Relaxed structures: SrHfO3

One point defect at a time was put into SrHfO3: O vacancy (site 1 of 2); Sr vacancy; Hf vacancy. The perfect cell has 40 atoms. Its lattice was held, and the atoms relaxed.

A neutral O vacancy (site 1 of 2) in SrHfO3 (Pnma), 40-atom cell, relaxed in r2SCAN:
39
Lattice="-5.7979 0 -5.7687 5.7979 0 -5.7687 0 -8.1647 -5.7687" pbc="T T T"
O -0.038 -6.109 -14.797
Hf 0.004 -8.164 -14.421
O 1.646 -7.904 -13.178
O -1.269 -7.87 -12.802
O -1.284 -4.385 -12.82
Sr 0.109 -6.146 -11.547
Hf -2.897 -4.083 -11.531
Hf 2.883 -4.078 -11.538
Sr -0.129 -2.062 -11.515
O 2.775 -6.109 -11.176
O -2.979 -6.125 -11.138
O 1.262 -0.3 -10.286
O 1.295 -3.775 -10.24
O -1.603 -3.783 -9.94
O 4.174 -3.791 -9.921
O -1.634 -0.241 -9.913
O -0.081 -6.122 -9.04
Sr -3.026 -2.018 -8.695
Sr 2.753 -2.045 -8.682
Sr -2.747 -6.148 -8.62
Sr 3.041 -6.113 -8.628
Hf -5.787 -4.077 -8.638
Hf -0.008 -4.081 -8.648
O 0.059 -2.039 -8.251
O 1.638 -7.869 -7.401
O 1.607 -4.376 -7.365
O -1.263 -7.861 -7.027
O -1.315 -4.391 -7.049
O -2.808 -2.043 -6.165
O 2.993 -2.04 -6.157
Sr 0.147 -6.124 -5.797
Hf -2.901 -0.004 -5.771
Hf 2.898 0.001 -5.775
Sr -0.15 -2.043 -5.726
O 1.287 -3.782 -4.475
O 1.262 -0.293 -4.515
O -1.632 -0.297 -4.146
Hf 0.001 0 -2.882
O 0.072 -2.042 -2.496

A neutral O vacancy (site 1 of 2) in SrHfO3 (Pnma), 40-atom cell, relaxed in PBEsol:
39
Lattice="-5.7807 0 -5.7381 5.7807 0 -5.7381 0 -8.1266 -5.7381" pbc="T T T"
O -0.054 -6.079 -14.745
O 1.651 -7.846 -13.12
O -1.257 -7.814 -12.726
O -1.267 -4.384 -12.741
Sr 0.128 -6.12 -11.492
Hf -2.887 -4.065 -11.47
Hf 2.88 -4.058 -11.47
Sr -0.141 -2.06 -11.453
O -2.981 -6.098 -11.054
O 2.755 -6.079 -11.095
O 1.282 -3.74 -10.196
O 1.248 -0.319 -10.243
O -1.609 -3.744 -9.875
O 4.149 -3.744 -9.855
O -1.64 -0.261 -9.85
O -0.098 -6.093 -9.014
Sr -3.037 -2.011 -8.654
Sr -2.721 -6.116 -8.566
Sr 3.051 -6.091 -8.575
Hf -5.775 -4.058 -8.599
Hf -0.007 -4.062 -8.602
Sr 2.72 -2.031 -8.64
Hf 0.004 0 -8.608
O 0.076 -2.029 -8.182
O 1.642 -7.811 -7.371
O 1.614 -4.38 -7.337
O -1.249 -7.807 -6.981
O -1.299 -4.388 -6.998
O -2.79 -2.035 -6.158
O 2.995 -2.032 -6.149
Sr 0.17 -6.099 -5.776
Sr -0.167 -2.03 -5.691
Hf -2.892 -0.005 -5.74
Hf 2.891 -0.001 -5.745
O 1.271 -3.748 -4.463
O 1.249 -0.307 -4.503
O -1.636 -0.32 -4.115
Hf 0 -0.001 -2.868
O 0.093 -2.033 -2.461

A neutral Sr vacancy in SrHfO3 (Pnma), 40-atom cell, spin-polarized, relaxed in r2SCAN:
39
Lattice="-5.7979 0 -5.7687 5.7979 0 -5.7687 0 -8.1647 -5.7687" pbc="T T T"
O -0.19 -6.124 -14.824
Hf -0.008 -8.135 -14.437
O 1.519 -8.009 -13.047
O -1.273 -7.874 -12.797
O -1.273 -4.373 -12.797
Hf 2.93 -8.148 -11.553
Sr 0.189 -6.124 -11.572
O -3.119 -6.124 -11.469
Hf -2.895 -4.081 -11.507
Sr -0.112 -2.06 -11.54
O 2.838 -6.124 -11.135
O 1.263 -0.29 -10.275
O 1.302 -3.796 -10.247
O -1.563 -3.749 -9.984
O 4.144 -3.783 -9.885
O -1.654 -0.3 -9.885
O 0.173 -6.124 -8.968
Hf -0.062 -8.138 -8.654
Hf -0.062 -4.109 -8.654
Hf 5.79 -4.112 -8.668
Sr 2.729 -2.052 -8.681
Sr -3.069 -2.031 -8.681
Sr 2.971 -6.124 -8.582
O 0.042 -2.035 -8.319
O 1.644 -8.057 -7.419
O 1.644 -4.19 -7.419
O -4.279 -4.238 -7.278
O -1.175 -7.982 -6.941
O -1.175 -4.265 -6.941
O -2.81 -2.042 -6.143
O 2.988 -2.041 -6.143
Sr 0.109 -6.124 -5.783
Hf -2.868 -4.099 -5.784
Sr -0.112 -2.023 -5.771
Hf -2.895 -0.002 -5.738
O 1.263 -3.792 -4.506
O 1.302 -0.287 -4.479
O -1.563 -0.333 -4.216
O 0.042 -2.047 -2.55

A neutral Sr vacancy in SrHfO3 (Pnma), 40-atom cell, spin-polarized, relaxed in PBEsol:
39
Lattice="-5.7807 0 -5.7381 5.7807 0 -5.7381 0 -8.1266 -5.7381" pbc="T T T"
O -0.201 -6.095 -14.773
Hf -0.009 -8.098 -14.357
O 1.513 -7.958 -12.977
O -1.266 -7.812 -12.722
O -1.266 -4.378 -12.722
Hf 2.919 -8.111 -11.496
Sr 0.208 -6.095 -11.521
Sr -0.127 -2.05 -11.475
O -3.112 -6.095 -11.381
Hf -2.886 -4.062 -11.448
O 2.814 -6.095 -11.057
O 1.299 -3.751 -10.191
O 1.255 -0.305 -10.226
O -1.564 -3.703 -9.925
O 4.122 -3.746 -9.824
O -1.659 -0.318 -9.824
O 0.169 -6.095 -8.956
Hf -0.061 -8.101 -8.609
Hf -0.061 -4.088 -8.609
Hf 5.772 -4.092 -8.619
Sr -3.081 -2.016 -8.642
Sr 2.7 -2.048 -8.642
Sr 2.968 -6.095 -8.531
O 0.047 -2.025 -8.255
O 1.647 -8.003 -7.388
O 1.647 -4.187 -7.388
O -4.268 -4.232 -7.239
O -1.155 -7.928 -6.889
O -1.155 -4.262 -6.889
O -2.782 -2.032 -6.141
O 2.999 -2.031 -6.141
Sr 0.13 -6.095 -5.757
Hf -2.861 -4.078 -5.758
Sr -0.127 -2.013 -5.737
Hf -2.886 -0.001 -5.709
O 1.255 -3.759 -4.488
O 1.299 -0.313 -4.453
O -1.564 -0.361 -4.186
O 0.047 -2.039 -2.517

A neutral Hf vacancy in SrHfO3 (Pnma), 40-atom cell, spin-polarized, relaxed in r2SCAN:
{"group": "P-1", "cell": {"a": 8.179, "b": 8.179, "c": 9.997, "alpha": 114.02, "beta": 114.02, "gamma": 90.29}, "sites": [["Hf", "1a", 0, 0, 0], ["Hf", "1c", 0, 0.5, 0], ["Hf", "1d", 0.5, 0, 0], ["Hf", "2i", 0.2358, 0.2344, 0.4815], ["Hf", "2i", 0.2569, 0.7566, 0.5047], ["O", "2i", 0.0108, 0.292, 0.5326], ["O", "2i", 0.0474, 0.2663, 0.0332], ["O", "2i", 0.0634, 0.0965, 0.2443], ["O", "2i", 0.1584, 0.664, 0.2532], ["O", "2i", 0.2245, 0.5114, 0.9679], ["O", "2i", 0.2445, 0.0268, 0.548], ["O", "2i", 0.2709, 0.988, 0.0438], ["O", "2i", 0.271, 0.4842, 0.4745], ["O", "2i", 0.3505, 0.8322, 0.7508], ["O", "2i", 0.3893, 0.4261, 0.7302], ["O", "2i", 0.4466, 0.2203, 0.9617], ["O", "2i", 0.4732, 0.1903, 0.4555], ["Sr", "2i", 0.1246, 0.1581, 0.7588], ["Sr", "2i", 0.132, 0.6243, 0.7533], ["Sr", "2i", 0.3808, 0.3543, 0.238], ["Sr", "2i", 0.4018, 0.837, 0.2332]]}

A neutral Hf vacancy in SrHfO3 (Pnma), 40-atom cell, spin-polarized, relaxed in PBEsol:
{"group": "P-1", "cell": {"a": 8.145, "b": 8.145, "c": 9.948, "alpha": 113.98, "beta": 113.98, "gamma": 90.42}, "sites": [["Hf", "1a", 0, 0, 0], ["Hf", "1c", 0, 0.5, 0], ["Hf", "1d", 0.5, 0, 0], ["Hf", "2i", 0.2376, 0.2405, 0.4831], ["Hf", "2i", 0.2561, 0.7514, 0.5004], ["O", "2i", 0.0116, 0.3021, 0.5329], ["O", "2i", 0.0514, 0.2689, 0.0391], ["O", "2i", 0.0559, 0.0925, 0.2433], ["O", "2i", 0.158, 0.669, 0.2505], ["O", "2i", 0.225, 0.5118, 0.9666], ["O", "2i", 0.2313, 0.0178, 0.5361], ["O", "2i", 0.2645, 0.4776, 0.4544], ["O", "2i", 0.2711, 0.9849, 0.0436], ["O", "2i", 0.3527, 0.8263, 0.749], ["O", "2i", 0.3887, 0.3999, 0.7314], ["O", "2i", 0.4431, 0.2201, 0.9622], ["O", "2i", 0.4752, 0.1902, 0.4592], ["Sr", "2i", 0.1253, 0.1627, 0.7541], ["Sr", "2i", 0.1271, 0.6268, 0.7547], ["Sr", "2i", 0.3894, 0.3669, 0.2339], ["Sr", "2i", 0.4095, 0.8343, 0.2339]]}
